Relaxed structures: Zn5Te2SSe2

The Te and Se atoms of Zn5Te2SSe2 were arranged in different patterns on the sites that they share. All patterns used one cell of 20 atoms with 8 of these sites, and the atoms and the lattice relaxed.

Zn5Te2SSe2 (P1), P1 order with 67% unlike pairs, relaxed in r2SCAN:
20
Lattice="-6.4693 -2.8936 -0.0014 -0.0009 2.8925 -6.469 6.4684 -8.6789 0.0002" pbc="T T T"
Se -1.911 -4.348 -5.879
Se -1.91 1.438 -5.878
Zn 2.658 -5.79 -5.291
Zn -3.811 -2.898 -5.292
Te 0.613 -7.23 -4.539
Te 0.613 -1.444 -4.539
Zn -1.275 -5.552 -3.82
Zn -1.274 0.234 -3.819
Te 3.262 -4.332 -3.197
Te -3.207 -1.439 -3.198
Zn 1.162 -8.746 -2.458
Zn 1.162 -2.96 -2.457
S 5.806 -7.236 -1.892
S -0.663 -4.343 -1.893
Zn 3.958 -5.924 -1.232
Zn -2.51 -3.031 -1.232
Se 1.929 -7.235 -0.668
Se -4.54 -4.343 -0.668
Zn -0.039 -5.811 -0.141
Zn -0.038 -0.025 -0.14

Zn5Te2SSe2 (P1), P1 order with 67% unlike pairs, relaxed in PBEsol:
20
Lattice="-6.4229 -2.8746 0 0.0005 2.8735 -6.4251 6.4221 -8.6221 -0.0012" pbc="T T T"
Se -1.896 -4.321 -5.84
Se -1.896 1.427 -5.839
Zn 2.64 -5.753 -5.256
Zn -3.783 -2.879 -5.255
Te 0.607 -7.183 -4.506
Te 0.608 -1.435 -4.506
Zn -1.264 -5.511 -3.792
Zn -1.264 0.238 -3.791
Te 3.242 -4.303 -3.177
Te -3.181 -1.429 -3.176
Zn 1.152 -8.691 -2.441
Zn 1.153 -2.943 -2.441
S 5.766 -7.188 -1.879
S -0.657 -4.315 -1.879
Zn 3.931 -5.887 -1.225
Zn -2.491 -3.014 -1.225
Se 1.914 -7.187 -0.665
Se -4.508 -4.313 -0.664
Zn -0.039 -5.772 -0.141
Zn -0.038 -0.023 -0.14

Zn5Te2SSe2 (P1), P1 order with 67% unlike pairs, relaxed in r2SCAN+D4:
20
Lattice="-6.4436 -2.882 -0.0016 -0.0011 2.8809 -6.4433 6.4429 -8.6441 0.0004" pbc="T T T"
Se -1.903 -4.331 -5.856
Se -1.903 1.432 -5.856
Zn 2.648 -5.767 -5.27
Zn -3.795 -2.886 -5.271
Te 0.61 -7.201 -4.521
Te 0.61 -1.438 -4.521
Zn -1.27 -5.527 -3.805
Zn -1.269 0.236 -3.804
Te 3.25 -4.314 -3.184
Te -3.194 -1.433 -3.185
Zn 1.156 -8.711 -2.448
Zn 1.156 -2.948 -2.448
S 5.783 -7.207 -1.884
S -0.66 -4.326 -1.885
Zn 3.942 -5.901 -1.226
Zn -2.501 -3.02 -1.227
Se 1.921 -7.206 -0.665
Se -4.523 -4.325 -0.666
Zn -0.038 -5.788 -0.141
Zn -0.037 -0.025 -0.14

Zn5Te2SSe2 (P1), P1 order with 67% unlike pairs, relaxed in HSE06:
20
Lattice="-6.5046 -2.9112 -0.0002 0.0003 2.9099 -6.5068 6.5036 -8.7314 -0.001" pbc="T T T"
Se -1.921 -4.374 -5.911
Se -1.92 1.447 -5.91
Zn 2.671 -5.825 -5.322
Zn -3.833 -2.915 -5.322
Te 0.617 -7.274 -4.565
Te 0.617 -1.453 -4.565
Zn -1.282 -5.589 -3.843
Zn -1.281 0.232 -3.842
Te 3.28 -4.359 -3.217
Te -3.224 -1.449 -3.217
Zn 1.171 -8.798 -2.473
Zn 1.172 -2.977 -2.473
S 5.839 -7.279 -1.906
S -0.665 -4.369 -1.905
Zn 3.98 -5.957 -1.24
Zn -2.524 -3.046 -1.24
Se 1.94 -7.279 -0.672
Se -4.565 -4.369 -0.671
Zn -0.039 -5.846 -0.139
Zn -0.038 -0.025 -0.139

Zn5Te2SSe2 (P1), P1 order with 61% unlike pairs, relaxed in r2SCAN:
20
Lattice="-6.4685 -2.8932 -0.0016 -0.0012 2.8923 -6.4688 6.4691 -8.6809 -0.0007" pbc="T T T"
Se -1.895 -4.378 -5.87
Te -1.917 1.463 -5.86
Zn -3.796 -2.914 -5.295
Zn 2.46 -5.771 -5.246
Se 0.606 -7.205 -4.528
Te 0.63 -1.47 -4.532
Zn -1.218 -5.669 -3.874
Zn -1.221 0.183 -3.688
Te 3.249 -4.352 -3.187
Te -3.234 -1.434 -3.215
Zn 1.156 -8.646 -2.567
Zn 1.16 -2.968 -2.444
S -0.655 -4.399 -1.959
S 5.866 -7.171 -1.858
Zn -2.523 -3.115 -1.328
Zn 3.955 -5.937 -1.221
Se 1.892 -7.223 -0.689
Se -4.545 -4.347 -0.659
Zn -0.06 -5.802 -0.155
Zn 0.086 -11.448 -0.066

Zn5Te2SSe2 (P1), P1 order with 61% unlike pairs, relaxed in PBEsol:
20
Lattice="-6.4239 -2.8739 -0.0013 -0.0009 2.8729 -6.4246 6.4245 -8.623 -0.001" pbc="T T T"
Se -1.881 -4.348 -5.832
Te -1.906 1.45 -5.821
Zn -3.768 -2.894 -5.259
Zn 2.441 -5.733 -5.211
Se 0.6 -7.16 -4.495
Te 0.624 -1.458 -4.501
Zn -1.21 -5.629 -3.848
Zn -1.211 0.187 -3.659
Te 3.228 -4.323 -3.166
Te -3.208 -1.423 -3.191
Zn 1.149 -8.589 -2.549
Zn 1.149 -2.95 -2.427
S -0.65 -4.37 -1.948
S 5.828 -7.122 -1.843
Zn -2.504 -3.099 -1.32
Zn 3.929 -5.9 -1.214
Se 1.88 -7.173 -0.684
Se -4.517 -4.319 -0.655
Zn -0.06 -5.759 -0.156
Zn 0.084 -11.372 -0.067

Zn5Te2SSe2 (P1), P1 order with 61% unlike pairs, relaxed in HSE06:
20
Lattice="-6.5051 -2.9104 -0.0014 -0.0008 2.909 -6.5057 6.5054 -8.7316 -0.0013" pbc="T T T"
Se -1.906 -4.402 -5.903
Te -1.929 1.47 -5.892
Zn 2.474 -5.806 -5.275
Zn -3.819 -2.93 -5.324
Se 0.61 -7.249 -4.554
Te 0.633 -1.478 -4.559
Zn -1.224 -5.704 -3.897
Zn -1.229 0.181 -3.712
Te 3.268 -4.377 -3.208
Te -3.251 -1.443 -3.233
Zn 1.165 -8.697 -2.581
Zn 1.169 -2.983 -2.459
S -0.658 -4.424 -1.97
S 5.897 -7.215 -1.872
Zn -2.538 -3.132 -1.335
Zn 3.977 -5.968 -1.229
Se 1.904 -7.266 -0.693
Se -4.571 -4.373 -0.663
Zn -0.059 -5.837 -0.155
Zn 0.083 -11.517 -0.066

Zn5Te2SSe2 (P1), P1 order with 50% unlike pairs, relaxed in r2SCAN:
20
Lattice="-6.4691 -2.8927 -0.0005 0.0004 2.8907 -6.4704 6.4696 -8.6792 -0.0036" pbc="T T T"
Se -1.942 1.479 -5.858
Te -1.884 -4.376 -5.837
Zn 2.514 -5.892 -5.304
Zn -3.8 -2.783 -5.035
Se 0.63 -7.28 -4.507
Te 0.606 -1.406 -4.524
Zn -1.369 0.167 -3.819
Zn -1.148 -5.75 -3.748
Te 3.246 -4.418 -3.261
Se -3.202 -1.353 -3.147
Zn 1.197 -8.773 -2.589
Zn 1.179 -3.004 -2.532
S 5.813 -7.24 -1.948
S -0.64 -4.338 -1.939
Zn 3.91 -6.017 -1.313
Zn -2.418 -2.87 -1.338
Se 1.902 -7.317 -0.725
Te -4.528 -4.26 -0.634
Zn 0.069 -5.733 -0.183
Zn 6.345 -8.54 -0.033

Zn5Te2SSe2 (P1), P1 order with 50% unlike pairs, relaxed in PBEsol:
20
Lattice="-6.4253 -2.8736 -0.0009 0.0002 2.8711 -6.4257 6.4255 -8.621 -0.0036" pbc="T T T"
Te -1.873 -4.347 -5.8
Se -1.929 1.467 -5.818
Zn 2.495 -5.852 -5.27
Zn -3.774 -2.765 -4.997
Se 0.625 -7.233 -4.476
Te 0.602 -1.398 -4.491
Zn -1.359 0.168 -3.791
Zn -1.139 -5.708 -3.722
Te 3.226 -4.386 -3.242
Se -3.179 -1.344 -3.121
Zn 1.186 -8.717 -2.572
Zn 1.171 -2.986 -2.513
S 5.774 -7.191 -1.935
S -0.637 -4.308 -1.925
Zn 3.884 -5.978 -1.306
Zn -2.4 -2.855 -1.329
Se 1.887 -7.266 -0.722
Te -4.499 -4.233 -0.629
Zn 0.069 -5.692 -0.183
Zn 6.299 -8.48 -0.035

Zn5Te2SSe2 (P1), P1 order with 50% unlike pairs, relaxed in HSE06:
20
Lattice="-6.5062 -2.9098 -0.001 0 2.9075 -6.5068 6.5066 -8.7304 -0.0035" pbc="T T T"
Te -1.897 -4.401 -5.871
Se -1.954 1.486 -5.889
Zn 2.531 -5.925 -5.332
Zn -3.825 -2.801 -5.066
Se 0.634 -7.322 -4.534
Te 0.61 -1.417 -4.55
Zn -1.156 -5.783 -3.774
Zn -1.376 0.163 -3.839
Te 3.265 -4.442 -3.28
Se -3.222 -1.364 -3.166
Zn 1.206 -8.821 -2.603
Zn 1.187 -3.022 -2.548
S 5.846 -7.282 -1.959
S -0.645 -4.363 -1.95
Zn 3.933 -6.049 -1.322
Zn -2.437 -2.886 -1.344
Se 1.915 -7.358 -0.728
Te -4.555 -4.288 -0.639
Zn 0.068 -5.768 -0.182
Zn 6.382 -8.593 -0.031

Zn5Te2SSe2 (P1), P1 order with 39% unlike pairs, relaxed in r2SCAN:
20
Lattice="-6.4656 -2.8886 0.0028 0.0031 2.8878 -6.4747 6.4706 -8.6769 -0.0092" pbc="T T T"
Se -1.9 -4.432 -5.878
Te -1.908 1.522 -5.821
Zn 2.484 -5.698 -5.173
Zn -3.756 -2.991 -5.198
Se 0.612 -7.151 -4.493
Te 0.621 -1.523 -4.541
Zn -1.329 -5.77 -3.863
Zn -1.185 0.192 -3.692
Se 3.248 -4.381 -3.222
Te -3.204 -1.403 -3.199
Zn 1.171 -8.625 -2.556
Zn 1.217 -3.145 -2.578
S -0.649 -4.467 -2.003
S 5.83 -7.099 -1.891
Zn 3.893 -5.848 -1.327
Zn -2.384 -3.038 -1.331
Se 1.909 -7.198 -0.677
Te -4.537 -4.36 -0.685
Zn -0.079 -5.824 -0.163
Zn 0.025 -11.315 -0.049

Zn5Te2SSe2 (P1), P1 order with 39% unlike pairs, relaxed in PBEsol:
20
Lattice="-6.4211 -2.8699 0.0017 0.0022 2.8689 -6.4287 6.4265 -8.6219 -0.009" pbc="T T T"
Se -1.886 -4.402 -5.839
Te -1.896 1.507 -5.782
Zn -3.729 -2.969 -5.161
Zn 2.466 -5.665 -5.137
Se 0.607 -7.109 -4.46
Te 0.615 -1.51 -4.507
Zn -1.321 -5.733 -3.837
Zn -1.175 0.196 -3.662
Se 3.225 -4.354 -3.201
Te -3.179 -1.393 -3.175
Zn 1.206 -3.128 -2.56
Zn 1.164 -8.573 -2.537
S -0.645 -4.441 -1.992
S 5.791 -7.053 -1.874
Zn 3.867 -5.812 -1.319
Zn -2.366 -3.024 -1.323
Se 1.896 -7.152 -0.671
Te -4.511 -4.331 -0.683
Zn -0.078 -5.782 -0.163
Zn 0.023 -11.243 -0.05

Zn5Te2SSe2 (P1), P1 order with 39% unlike pairs, relaxed in HSE06:
20
Lattice="-6.5019 -2.9062 0.0017 0.0021 2.9051 -6.5095 6.5076 -8.7313 -0.0092" pbc="T T T"
Se -1.911 -4.457 -5.91
Te -1.921 1.528 -5.854
Zn 2.499 -5.737 -5.2
Zn -3.779 -3.007 -5.228
Te 0.625 -1.53 -4.565
Se 0.615 -7.198 -4.519
Zn -1.334 -5.806 -3.885
Zn -1.195 0.19 -3.715
Se 3.265 -4.408 -3.241
Te -3.223 -1.413 -3.217
Zn 1.18 -8.681 -2.57
Zn 1.227 -3.16 -2.592
S -0.651 -4.493 -2.013
S 5.862 -7.147 -1.902
Zn 3.915 -5.882 -1.334
Zn -2.401 -3.056 -1.34
Se 1.921 -7.245 -0.681
Te -4.564 -4.385 -0.689
Zn -0.076 -5.86 -0.162
Zn 0.022 -11.39 -0.049
